Computed properties of SrGe2P2 (R-3m)

The starting structure is a calculated one from the Alexandria database (agm002232342).

Our DFT code relaxed the cell in r2SCAN+rVV10, with our DFT code's soft PAW datasets, plane waves to 500 eV, Gaussian smearing of 0.1 eV. A copy was also relaxed with rVV10 (our DFT code) and BEEF-vdW (VASP).

Computing times, on virtual CPUs of a shared AMD EPYC server
Method | k-points | One run
r2SCAN+rVV10 (our DFT code) | 11×11×11 | 46 s on 1 CPU
r2SCAN+rVV10 (VASP) | 11×11×11 | not given
rVV10 (our DFT code) | 11×11×11 | 34 s on 1 CPU
BEEF-vdW (VASP) | 11×11×11 | not given
r2SCAN+rVV10 (VASP, second run) | 11×11×11 | not given
HSE06 (our DFT code) | 10×10×10 | 48 s on 8 CPUs
One run is the wall time to compute the 5-atom cell from scratch, at fixed geometry with those k-points, plus any analysis of its bands, orbitals and charges, which differs between methods.

The formation energy's elemental references include orthorhombic P. BEEF-vdW is a GGA with nonlocal correlation for dispersion forces, fitted with surface chemistry in mind. The density of states is a broadened average over interpolated bands, and can be 20% or more from the value at the Fermi level itself.

The crystal is trigonal (R-3m). Its primitive cell in extended XYZ format, in Å:
5
Lattice="1.9388 3.3581 0 -1.9388 3.3581 0 0 -2.2387 8.3856" pbc="T T T"
P 0 2.239 2.038
P 0 2.239 6.347
Ge 0 0 5.201
Ge 0 4.477 3.185
Sr 0 0 0

Formation energy (eV/atom): r2SCAN+rVV10 gives −0.480, rVV10 gives −0.472, BEEF-vdW gives −0.434
Volume per atom (Å³): r2SCAN+rVV10 gives 21.84, rVV10 gives 23.41, BEEF-vdW gives 23.43
Bulk modulus (GPa): rVV10 gives 46
Density of states at E_F (states/eV per atom): r2SCAN+rVV10 gives 0.04
Shear modulus (GPa): rVV10 gives 34
Highest phonon at Γ (cm⁻¹): rVV10 gives 299

It has no band gap in r2SCAN+rVV10.

At 0 K, rVV10 finds no imaginary vibration at the zone centre.